Relaxed structures: RuO2

In RuO2, every Ru atom was replaced by Ti, Nb or Hf. Each began in the structure of RuO2, and the atoms and the lattice relaxed within its symmetry.

TiO2 (Pa-3), unstable to distortion according to a learned potential, relaxed in OFR2 (VASP):
{"group": "Pa-3", "cell": {"a": 4.852}, "sites": [["O", "8c", 0.1589, 0.6589, 0.8411], ["Ti", "4a", 0, 0, 0]]}

TiO2 (Pa-3), unstable to distortion according to a learned potential, relaxed in HSE06 (our DFT code):
{"group": "Pa-3", "cell": {"a": 4.838}, "sites": [["O", "8c", 0.1602, 0.6602, 0.8398], ["Ti", "4a", 0, 0, 0]]}

NbO2 (Pa-3), unstable to distortion according to a learned potential, relaxed in OFR2 (VASP):
{"group": "Pa-3", "cell": {"a": 5.037}, "sites": [["Nb", "4a", 0, 0, 0], ["O", "8c", 0.1556, 0.6556, 0.8444]]}

NbO2 (Pa-3), unstable to distortion according to a learned potential, relaxed in HSE06 (our DFT code):
{"group": "Pa-3", "cell": {"a": 5.028}, "sites": [["Nb", "4a", 0, 0, 0], ["O", "8c", 0.157, 0.657, 0.843]]}

HfO2 (Pa-3), unstable to distortion according to a learned potential, relaxed in OFR2 (VASP):
{"group": "Pa-3", "cell": {"a": 5.126}, "sites": [["Hf", "4a", 0, 0, 0], ["O", "8c", 0.168, 0.668, 0.832]]}

HfO2 (Pa-3), unstable to distortion according to a learned potential, relaxed in HSE06 (our DFT code):
{"group": "Pa-3", "cell": {"a": 5.16}, "sites": [["Hf", "4a", 0, 0, 0], ["O", "8c", 0.1688, 0.6688, 0.8312]]}

HfO2 (Pa-3), held on the lattice of RuO2, relaxed in r2SCAN (our DFT code):
{"group": "Pa-3", "cell": {"a": 4.838}, "sites": [["Hf", "4a", 0, 0, 0], ["O", "8c", 0.1551, 0.6551, 0.8449]]}

HfO2 (Pa-3), held on the lattice of RuO2, relaxed in PBEsol (our DFT code):
{"group": "Pa-3", "cell": {"a": 4.817}, "sites": [["Hf", "4a", 0, 0, 0], ["O", "8c", 0.1528, 0.6528, 0.8472]]}

HfO2 (Pa-3), held on the lattice of RuO2, relaxed in OFR2 (VASP):
{"group": "Pa-3", "cell": {"a": 4.831}, "sites": [["Hf", "4a", 0, 0, 0], ["O", "8c", 0.1552, 0.6552, 0.8448]]}

HfO2 (Pa-3), held on the lattice of RuO2, relaxed in HSE06 (our DFT code):
{"group": "Pa-3", "cell": {"a": 4.803}, "sites": [["Hf", "4a", 0, 0, 0], ["O", "8c", 0.1542, 0.6542, 0.8458]]}
